Relaxed structures: NbMoS3Se

Hydrostatic pressure was applied to NbMoS3Se. The atoms and the lattice relaxed at each pressure.

NbMoS3Se (P3m1), relaxed in LDA (VASP):
{"group": "P3m1", "cell": {"a": 3.236, "c": 24.179}, "sites": [["Mo", "1b", "1/3", "2/3", 0.3715], ["Mo", "1c", "2/3", "1/3", 0.129], ["Nb", "1b", "1/3", "2/3", 0.8752], ["Nb", "1c", "2/3", "1/3", 0.6297], ["S", "1b", "1/3", "2/3", 0.1908], ["S", "1b", "1/3", "2/3", 0.6939], ["S", "1c", "2/3", "1/3", 0.3089], ["S", "1c", "2/3", "1/3", 0.4343], ["S", "1c", "2/3", "1/3", 0.81], ["S", "1c", "2/3", "1/3", 0.9407], ["Se", "1b", "1/3", "2/3", 0.0594], ["Se", "1b", "1/3", "2/3", 0.5567]]}

NbMoS3Se (P3m1), relaxed in optB88-vdW (CP2K):
{"group": "P3m1", "cell": {"a": 3.308, "c": 24.925}, "sites": [["Mo", "1b", "1/3", "2/3", 0.3716], ["Mo", "1c", "2/3", "1/3", 0.1296], ["Nb", "1b", "1/3", "2/3", 0.874], ["Nb", "1c", "2/3", "1/3", 0.6303], ["S", "1b", "1/3", "2/3", 0.1903], ["S", "1b", "1/3", "2/3", 0.6923], ["S", "1c", "2/3", "1/3", 0.3101], ["S", "1c", "2/3", "1/3", 0.4333], ["S", "1c", "2/3", "1/3", 0.8108], ["S", "1c", "2/3", "1/3", 0.9375], ["Se", "1b", "1/3", "2/3", 0.061], ["Se", "1b", "1/3", "2/3", 0.559]]}

NbMoS3Se (P3m1), at 1.5 GPa, relaxed in r2SCAN+D3(BJ) (VASP):
{"group": "P3m1", "cell": {"a": 3.267, "c": 24.25}, "sites": [["Mo", "1b", "1/3", "2/3", 0.372], ["Mo", "1c", "2/3", "1/3", 0.1293], ["Nb", "1b", "1/3", "2/3", 0.8745], ["Nb", "1c", "2/3", "1/3", 0.6294], ["S", "1b", "1/3", "2/3", 0.1911], ["S", "1b", "1/3", "2/3", 0.6927], ["S", "1c", "2/3", "1/3", 0.3095], ["S", "1c", "2/3", "1/3", 0.4348], ["S", "1c", "2/3", "1/3", 0.8101], ["S", "1c", "2/3", "1/3", 0.9393], ["Se", "1b", "1/3", "2/3", 0.06], ["Se", "1b", "1/3", "2/3", 0.5572]]}

NbMoS3Se (P3m1), at 1.5 GPa, relaxed in PBE+D3(BJ) (GPAW):
{"group": "P3m1", "cell": {"a": 3.239, "c": 23.789}, "sites": [["Mo", "1b", "1/3", "2/3", 0.3722], ["Mo", "1c", "2/3", "1/3", 0.1291], ["Nb", "1b", "1/3", "2/3", 0.8746], ["Nb", "1c", "2/3", "1/3", 0.6297], ["S", "1b", "1/3", "2/3", 0.1925], ["S", "1b", "1/3", "2/3", 0.6949], ["S", "1c", "2/3", "1/3", 0.3079], ["S", "1c", "2/3", "1/3", 0.4367], ["S", "1c", "2/3", "1/3", 0.8083], ["S", "1c", "2/3", "1/3", 0.9411], ["Se", "1b", "1/3", "2/3", 0.0576], ["Se", "1b", "1/3", "2/3", 0.5553]]}

NbMoS3Se (P3m1), at 1.5 GPa, relaxed in LDA (VASP):
{"group": "P3m1", "cell": {"a": 3.221, "c": 23.743}, "sites": [["Mo", "1b", "1/3", "2/3", 0.3718], ["Mo", "1c", "2/3", "1/3", 0.1293], ["Nb", "1b", "1/3", "2/3", 0.875], ["Nb", "1c", "2/3", "1/3", 0.6294], ["S", "1b", "1/3", "2/3", 0.1922], ["S", "1b", "1/3", "2/3", 0.6949], ["S", "1c", "2/3", "1/3", 0.308], ["S", "1c", "2/3", "1/3", 0.4359], ["S", "1c", "2/3", "1/3", 0.8085], ["S", "1c", "2/3", "1/3", 0.9418], ["Se", "1b", "1/3", "2/3", 0.0583], ["Se", "1b", "1/3", "2/3", 0.555]]}

NbMoS3Se (P3m1), at 1.5 GPa, relaxed in optB88-vdW (CP2K):
{"group": "P3m1", "cell": {"a": 3.292, "c": 24.453}, "sites": [["Mo", "1b", "1/3", "2/3", 0.3718], ["Mo", "1c", "2/3", "1/3", 0.1297], ["Nb", "1b", "1/3", "2/3", 0.8741], ["Nb", "1c", "2/3", "1/3", 0.6301], ["S", "1b", "1/3", "2/3", 0.1915], ["S", "1b", "1/3", "2/3", 0.6934], ["S", "1c", "2/3", "1/3", 0.3091], ["S", "1c", "2/3", "1/3", 0.4347], ["S", "1c", "2/3", "1/3", 0.8096], ["S", "1c", "2/3", "1/3", 0.9388], ["Se", "1b", "1/3", "2/3", 0.0597], ["Se", "1b", "1/3", "2/3", 0.5574]]}

NbMoS3Se (P3m1), at 3 GPa, relaxed in r2SCAN+D3(BJ) (VASP):
{"group": "P3m1", "cell": {"a": 3.253, "c": 23.908}, "sites": [["Mo", "1b", "1/3", "2/3", 0.3721], ["Mo", "1c", "2/3", "1/3", 0.1295], ["Nb", "1b", "1/3", "2/3", 0.8745], ["Nb", "1c", "2/3", "1/3", 0.6293], ["S", "1b", "1/3", "2/3", 0.1921], ["S", "1b", "1/3", "2/3", 0.6936], ["S", "1c", "2/3", "1/3", 0.3087], ["S", "1c", "2/3", "1/3", 0.4358], ["S", "1c", "2/3", "1/3", 0.8091], ["S", "1c", "2/3", "1/3", 0.9402], ["Se", "1b", "1/3", "2/3", 0.0591], ["Se", "1b", "1/3", "2/3", 0.5561]]}

NbMoS3Se (P3m1), at 3 GPa, relaxed in PBE+D3(BJ) (GPAW):
{"group": "P3m1", "cell": {"a": 3.224, "c": 23.483}, "sites": [["Mo", "1b", "1/3", "2/3", 0.3724], ["Mo", "1c", "2/3", "1/3", 0.1292], ["Nb", "1b", "1/3", "2/3", 0.8744], ["Nb", "1c", "2/3", "1/3", 0.6297], ["S", "1b", "1/3", "2/3", 0.1934], ["S", "1b", "1/3", "2/3", 0.6958], ["S", "1c", "2/3", "1/3", 0.3072], ["S", "1c", "2/3", "1/3", 0.4377], ["S", "1c", "2/3", "1/3", 0.8073], ["S", "1c", "2/3", "1/3", 0.9419], ["Se", "1b", "1/3", "2/3", 0.0567], ["Se", "1b", "1/3", "2/3", 0.5544]]}

NbMoS3Se (P3m1), at 3 GPa, relaxed in LDA (VASP):
{"group": "P3m1", "cell": {"a": 3.208, "c": 23.425}, "sites": [["Mo", "1b", "1/3", "2/3", 0.3721], ["Mo", "1c", "2/3", "1/3", 0.1294], ["Nb", "1b", "1/3", "2/3", 0.8749], ["Nb", "1c", "2/3", "1/3", 0.6292], ["S", "1b", "1/3", "2/3", 0.1932], ["S", "1b", "1/3", "2/3", 0.6957], ["S", "1c", "2/3", "1/3", 0.3073], ["S", "1c", "2/3", "1/3", 0.437], ["S", "1c", "2/3", "1/3", 0.8074], ["S", "1c", "2/3", "1/3", 0.9426], ["Se", "1b", "1/3", "2/3", 0.0574], ["Se", "1b", "1/3", "2/3", 0.5538]]}

NbMoS3Se (P3m1), at 3 GPa, relaxed in optB88-vdW (CP2K):
{"group": "P3m1", "cell": {"a": 3.277, "c": 24.11}, "sites": [["Mo", "1b", "1/3", "2/3", 0.3719], ["Mo", "1c", "2/3", "1/3", 0.1298], ["Nb", "1b", "1/3", "2/3", 0.8741], ["Nb", "1c", "2/3", "1/3", 0.6299], ["S", "1b", "1/3", "2/3", 0.1925], ["S", "1b", "1/3", "2/3", 0.6942], ["S", "1c", "2/3", "1/3", 0.3083], ["S", "1c", "2/3", "1/3", 0.4357], ["S", "1c", "2/3", "1/3", 0.8087], ["S", "1c", "2/3", "1/3", 0.9399], ["Se", "1b", "1/3", "2/3", 0.0588], ["Se", "1b", "1/3", "2/3", 0.5562]]}

NbMoS3Se (P3m1), at 6 GPa, relaxed in r2SCAN+D3(BJ) (VASP):
{"group": "P3m1", "cell": {"a": 3.226, "c": 23.416}, "sites": [["Mo", "1b", "1/3", "2/3", 0.3722], ["Mo", "1c", "2/3", "1/3", 0.1296], ["Nb", "1b", "1/3", "2/3", 0.8744], ["Nb", "1c", "2/3", "1/3", 0.6293], ["S", "1b", "1/3", "2/3", 0.1935], ["S", "1b", "1/3", "2/3", 0.695], ["S", "1c", "2/3", "1/3", 0.3074], ["S", "1c", "2/3", "1/3", 0.4373], ["S", "1c", "2/3", "1/3", 0.8076], ["S", "1c", "2/3", "1/3", 0.9416], ["Se", "1b", "1/3", "2/3", 0.0576], ["Se", "1b", "1/3", "2/3", 0.5545]]}

NbMoS3Se (P3m1), at 6 GPa, relaxed in PBE+D3(BJ) (GPAW):
{"group": "P3m1", "cell": {"a": 3.197, "c": 23.03}, "sites": [["Mo", "1b", "1/3", "2/3", 0.3726], ["Mo", "1c", "2/3", "1/3", 0.1294], ["Nb", "1b", "1/3", "2/3", 0.8743], ["Nb", "1c", "2/3", "1/3", 0.6293], ["S", "1b", "1/3", "2/3", 0.195], ["S", "1b", "1/3", "2/3", 0.6969], ["S", "1c", "2/3", "1/3", 0.3061], ["S", "1c", "2/3", "1/3", 0.4393], ["S", "1c", "2/3", "1/3", 0.8058], ["S", "1c", "2/3", "1/3", 0.9432], ["Se", "1b", "1/3", "2/3", 0.0554], ["Se", "1b", "1/3", "2/3", 0.5526]]}

NbMoS3Se (P3m1), at 6 GPa, relaxed in LDA (VASP):
{"group": "P3m1", "cell": {"a": 3.183, "c": 22.979}, "sites": [["Mo", "1b", "1/3", "2/3", 0.3724], ["Mo", "1c", "2/3", "1/3", 0.1296], ["Nb", "1b", "1/3", "2/3", 0.8747], ["Nb", "1c", "2/3", "1/3", 0.6288], ["S", "1b", "1/3", "2/3", 0.1948], ["S", "1b", "1/3", "2/3", 0.6969], ["S", "1c", "2/3", "1/3", 0.3062], ["S", "1c", "2/3", "1/3", 0.4387], ["S", "1c", "2/3", "1/3", 0.8058], ["S", "1c", "2/3", "1/3", 0.944], ["Se", "1b", "1/3", "2/3", 0.056], ["Se", "1b", "1/3", "2/3", 0.552]]}

NbMoS3Se (P3m1), at 6 GPa, relaxed in optB88-vdW (CP2K):
{"group": "P3m1", "cell": {"a": 3.25, "c": 23.618}, "sites": [["Mo", "1b", "1/3", "2/3", 0.3721], ["Mo", "1c", "2/3", "1/3", 0.1298], ["Nb", "1b", "1/3", "2/3", 0.8741], ["Nb", "1c", "2/3", "1/3", 0.6298], ["S", "1b", "1/3", "2/3", 0.1938], ["S", "1b", "1/3", "2/3", 0.6955], ["S", "1c", "2/3", "1/3", 0.3071], ["S", "1c", "2/3", "1/3", 0.4373], ["S", "1c", "2/3", "1/3", 0.8073], ["S", "1c", "2/3", "1/3", 0.9413], ["Se", "1b", "1/3", "2/3", 0.0573], ["Se", "1b", "1/3", "2/3", 0.5545]]}
